Computed properties of SnCd2STe2 (C2/m)

This crystal was modelled from SnGe2STe2 (Imm2; itself made from GeTe by substitution) by replacing Ge by Pb, then rearranging the Pb and Sn atoms into a pattern of space group C2/m, then replacing Pb by Cd.

VASP relaxed the cell in r2SCAN, with PBE PAW potentials (S, Cd, Sn_d, Te), a 450 eV cutoff, Gaussian smearing of 0.1 eV. That geometry also served for the hybrid HSE06 (VASP). A copy was also relaxed with PBEsol (VASP).

Computing times, on virtual CPUs of a shared Intel Xeon server
Method | k-points | One run
r2SCAN (VASP) | 5×5×5 | 4.2 min on 6 CPUs
PBEsol (VASP) | 5×5×5 | 2.5 min on 4 CPUs
MS0 (VASP) | 5×5×5 | 5.4 min on 4 CPUs
HSE06 (VASP) | 6×6×6 | 2.2 h on 16 CPUs
One run is the wall time to compute the 12-atom cell from scratch, at fixed geometry with those k-points, plus any analysis of its bands, orbitals and charges, which differs between methods. HSE06 (VASP) takes its exact exchange from every second k-point along each axis.

A machine-learned potential finds that this structure, once disturbed, distorts and gains at least 12 meV per atom. The formation energy's elemental references include the S8 molecule. HSE06 tends to make a metal's bands too wide and its moments too large, so a GGA is often nearer to measurement. The density of states is a broadened average over interpolated bands, and can be 20% or more from the value at the Fermi level itself.

data_SnCd2STe2
_symmetry_space_group_name_H-M 'C2/m'
_symmetry_Int_Tables_number 12
_cell_length_a 7.351
_cell_length_b 12.757
_cell_length_c 7.346
_cell_angle_alpha 90
_cell_angle_beta 109.94
_cell_angle_gamma 90
loop_
_atom_site_label
_atom_site_fract_x
_atom_site_fract_y
_atom_site_fract_z
S1 0.2517 0 0.2506
Cd1 0 0 0.5
Cd2 0 0.5 0
Cd3 0 0.1456 0
Sn1 0 0.3522 0.5
Te1 0.2563 0.3363 0.2393

Method | Formation energy (eV/atom) | Volume per atom (Å³) | Density of states within 0.4 eV of E_F (states/eV per atom)
r2SCAN | −0.409 | 26.98 | 0.13
HSE06 | n/a | n/a | 0.09
PBEsol | −0.327 | 25.91 | 0.18

It has no band gap in r2SCAN. It has none in HSE06 either.

At 0 K, the machine-learned potential MACE-MPA-0 finds it unstable, with imaginary vibration at the zone centre (down to 71i cm⁻¹).